Crystal record: MgBeSnPbP2As2 (P1)

This crystal was modelled from BeSnPAs (Cc) by replacing 50% of the Be by Mg in an ordered pattern, then replacing 50% of the Sn by Pb in an ordered pattern.

Method
Our DFT code relaxed the cell in r2SCAN, with our DFT code's soft PAW datasets, plane waves to 500 eV, Gaussian smearing of 0.02 eV. A copy was also relaxed with the hybrid HSE06 (VASP).

Computing times, on virtual CPUs of a shared AMD EPYC server
Method | k-points | One run
r2SCAN (our DFT code) | 5×5×5 | 2.3 min on 1 CPU
r2SCAN (VASP) | 5×5×5 | not given
TPSS (VASP) | 5×5×5 | not given
HSE06 (VASP) | 3×3×3 | not given
HISS+SOC (our DFT code) | 3×3×3 | 4.4 min on 6 CPUs
One run is the wall time to compute the 8-atom cell from scratch, at fixed geometry with those k-points, plus any analysis of its bands, orbitals and charges, which differs between methods. Semilocal runs correct the energies, forces and stresses of HSE06 (VASP) and HISS+SOC (our DFT code) for a coarse k-mesh, and a single run's time leaves them out.

Spin-orbit coupling is left out of the properties listed below, though the crystal holds Pb. The formation energy's elemental references include orthorhombic P. The HSE06 k-mesh is coarse, which can put its gap about 0.05 eV off.

Structure
{"space_group": "P1 (No. 1)", "abc_angstrom": [5.766, 5.769, 7.069], "angles": [66.18, 66.25, 89.99], "sites": [["Mg", "1a", 0.8827, 0.8873, 0.0003], ["Be", "1a", 0.1163, 0.6157, 0.5], ["P", "1a", 0.2183, 0.2971, 0.7356], ["P", "1a", 0.0163, 0.5311, 0.264], ["As", "1a", 0.4536, 0.964, 0.2611], ["As", "1a", 0.7854, 0.7311, 0.7392], ["Pb", "1a", 0.6174, 0.139, 0.5], ["Sn", "1a", 0.3593, 0.3854, 0.9998]]}

Stability
At 0 K, r2SCAN finds no imaginary vibration at the zone centre. Its r2SCAN energy of mixing from MgBeSn2P2As2 and MgBePb2P2As2 in the P1 structure is −5 meV/atom.

Properties
Property | Method and value
Band gap (eV) | r2SCAN gives 0.30, HSE06 gives 0.69
Formation energy (eV/atom) | r2SCAN gives −0.246, HSE06 gives −0.220
Volume per atom (Å³) | r2SCAN gives 24.14, HSE06 gives 23.91

In r2SCAN the gap is indirect; the valence edge is mainly As p and P p; the conduction edge is mainly As p, P p and Pb s. The hybrid HISS+SOC in our DFT code disagrees on the band gap, giving 0.99 eV. SG4 in the program VASP disagrees on the formation energy, giving −0.084 eV/atom.